Relaxed structures: Cu3Pt

In Cu3Pt, one Cu atom in 24 was replaced by Mn, Pd or Ag. All runs used one cell of 32 atoms, in which the atoms and the lattice relaxed.

Mn substituting for Cu in Cu3Pt (Pm-3m), 1 in 24, spin-polarized, relaxed in PBEsol (VASP):
{"group": "P4/mmm", "cell": {"a": 7.343, "c": 7.362}, "sites": [["Cu", "1a", 0, 0, 0], ["Cu", "1b", 0, 0, 0.5], ["Cu", "1d", 0.5, 0.5, 0.5], ["Cu", "2e", 0, 0.5, 0.5], ["Cu", "2f", 0, 0.5, 0], ["Cu", "8s", 0, 0.2493, 0.2494], ["Cu", "8t", 0.2484, 0.5, 0.2525], ["Mn", "1c", 0.5, 0.5, 0], ["Pt", "4j", 0.2506, 0.2506, 0], ["Pt", "4k", 0.249, 0.249, 0.5]]}

Pd substituting for Cu in Cu3Pt (Pm-3m), 1 in 24, relaxed in PBEsol (VASP):
{"group": "P4/mmm", "cell": {"a": 7.397, "c": 7.279}, "sites": [["Cu", "1a", 0, 0, 0], ["Cu", "1b", 0, 0, 0.5], ["Cu", "1d", 0.5, 0.5, 0.5], ["Cu", "2e", 0, 0.5, 0.5], ["Cu", "2f", 0, 0.5, 0], ["Cu", "8s", 0, 0.2496, 0.2521], ["Cu", "8t", 0.2466, 0.5, 0.2501], ["Pd", "1c", 0.5, 0.5, 0], ["Pt", "4j", 0.2445, 0.2445, 0], ["Pt", "4k", 0.2504, 0.2504, 0.5]]}

Ag substituting for Cu in Cu3Pt (Pm-3m), 1 in 24, relaxed in PBEsol (VASP):
{"group": "P4/mmm", "cell": {"a": 7.409, "c": 7.291}, "sites": [["Ag", "1c", 0.5, 0.5, 0], ["Cu", "1a", 0, 0, 0], ["Cu", "1b", 0, 0, 0.5], ["Cu", "1d", 0.5, 0.5, 0.5], ["Cu", "2e", 0, 0.5, 0.5], ["Cu", "2f", 0, 0.5, 0], ["Cu", "8s", 0, 0.2493, 0.2528], ["Cu", "8t", 0.2438, 0.5, 0.2511], ["Pt", "4j", 0.2435, 0.2435, 0], ["Pt", "4k", 0.2507, 0.2507, 0.5]]}
